Computed properties of Hg2Zn2Se3Te (C2)

Hg2Zn2Se3Te was modelled from Cd2Zn2Se3Te (C2) by replacing Cd by Hg.

Method
We optimised the atoms and lattice with plane-wave PBEsol in VASP, keeping the symmetry. We then ran the hybrid HSE06 (VASP) on the result. For comparison we relaxed it with the machine-learned potential PET-OMAD-S.

Computing times, on virtual CPUs of a shared AMD EPYC server
Method | k-points | One run
PBEsol (VASP) | 5×5×5 | 2.9 min on 1 CPU
r2SCAN (VASP) | 5×5×5 | 3.7 min on 4 CPUs
HSE06 (VASP) | 3×3×3 | 5.7 min on 8 CPUs
PET-OMAD-S | n/a | under 1 s on 1 CPU
One run is the wall time to compute the 8-atom cell from scratch, at fixed geometry with those k-points, plus any analysis of its bands, orbitals and charges, which differs between methods. Semilocal runs correct the energies, forces and stresses of HSE06 (VASP) for a coarse k-mesh, and a single run's time leaves them out.

Spin-orbit coupling is left out of the properties listed below, though the crystal holds Hg and Te. The HSE06 k-mesh is coarse, which can put its gap about 0.1 eV off.

Structure
The crystal is monoclinic (C2). Its primitive cell in JSON:
{"lattice_angstrom": [[3.0025, 6.6272, 0.001], [-3.0025, 6.6272, 0.001], [0.0, -2.6828, 5.3806]], "species": ["Zn", "Zn", "Se", "Se", "Se", "Hg", "Hg", "Te"], "fractional": [[0.6107, 0.6538, 0.3975], [0.3462, 0.3893, 0.6025], [0.2685, 0.7315, 0.5], [0.9901, 0.5088, 0.7222], [0.4912, 0.0099, 0.2778], [0.1256, 0.1255, 0.8724], [0.8745, 0.8744, 0.1276], [0.704, 0.296, 0.0]]}

Stability
At 0 K, PET-OMAD-S finds no imaginary vibration in a supercell of 64 atoms.

Properties
Band gap (eV): PBEsol gives 0.00, HSE06 gives 0.95
Formation energy (eV/atom): PBEsol gives −0.379, PET-OMAD-S gives −0.382
Volume per atom (Å³): PBEsol gives 26.77, PET-OMAD-S gives 26.66
Bulk modulus (GPa): PET-OMAD-S gives 53
Harmonic-mean electron mass (m_e): HSE06 gives 0.074
Harmonic-mean hole mass (m_e): HSE06 gives 0.17

It has no band gap in PBEsol.